Relaxed structures: MnCo2Sn

Biaxial strain was applied to MnCo2Sn in the (111) plane. Positive strain is tensile. The atoms and the rest of the lattice relaxed, so that the only stress is the imposed one.

MnCo2Sn (Fm-3m), +0.5% biaxial strain in the (111) plane, spin-polarized, relaxed in PBEsol:
{"group": "R-3m", "cell": {"a": 4.193, "c": 10.189}, "sites": [["Co", "6c", 0, 0, 0.2496], ["Mn", "3a", 0, 0, 0], ["Sn", "3b", 0, 0, 0.5]]}

MnCo2Sn (Fm-3m), +0.5% biaxial strain in the (111) plane, spin-polarized, relaxed in r2SCAN:
{"group": "R-3m", "cell": {"a": 4.229, "c": 10.282}, "sites": [["Co", "6c", 0, 0, 0.2497], ["Mn", "3a", 0, 0, 0], ["Sn", "3b", 0, 0, 0.5]]}

MnCo2Sn (Fm-3m), +1% biaxial strain in the (111) plane, spin-polarized, relaxed in PBEsol:
{"group": "R-3m", "cell": {"a": 4.214, "c": 10.16}, "sites": [["Co", "6c", 0, 0, 0.2493], ["Mn", "3a", 0, 0, 0], ["Sn", "3b", 0, 0, 0.5]]}

MnCo2Sn (Fm-3m), +1% biaxial strain in the (111) plane, spin-polarized, relaxed in r2SCAN:
{"group": "R-3m", "cell": {"a": 4.251, "c": 10.257}, "sites": [["Co", "6c", 0, 0, 0.2495], ["Mn", "3a", 0, 0, 0], ["Sn", "3b", 0, 0, 0.5]]}

MnCo2Sn (Fm-3m), +1.5% biaxial strain in the (111) plane, spin-polarized, relaxed in PBEsol:
{"group": "R-3m", "cell": {"a": 4.235, "c": 10.132}, "sites": [["Co", "6c", 0, 0, 0.2489], ["Mn", "3a", 0, 0, 0], ["Sn", "3b", 0, 0, 0.5]]}

MnCo2Sn (Fm-3m), +1.5% biaxial strain in the (111) plane, spin-polarized, relaxed in r2SCAN:
{"group": "R-3m", "cell": {"a": 4.272, "c": 10.234}, "sites": [["Co", "6c", 0, 0, 0.2492], ["Mn", "3a", 0, 0, 0], ["Sn", "3b", 0, 0, 0.5]]}

MnCo2Sn (Fm-3m), +1.5% biaxial strain in the (111) plane, other dimensions held, spin-polarized, relaxed in PBEsol:
{"group": "R-3m", "cell": {"a": 4.235, "c": 10.22}, "sites": [["Co", "6c", 0, 0, 0.2493], ["Mn", "3a", 0, 0, 0], ["Sn", "3b", 0, 0, 0.5]]}

MnCo2Sn (Fm-3m), +1.5% biaxial strain in the (111) plane, other dimensions held, spin-polarized, relaxed in r2SCAN:
{"group": "R-3m", "cell": {"a": 4.272, "c": 10.308}, "sites": [["Co", "6c", 0, 0, 0.2495], ["Mn", "3a", 0, 0, 0], ["Sn", "3b", 0, 0, 0.5]]}
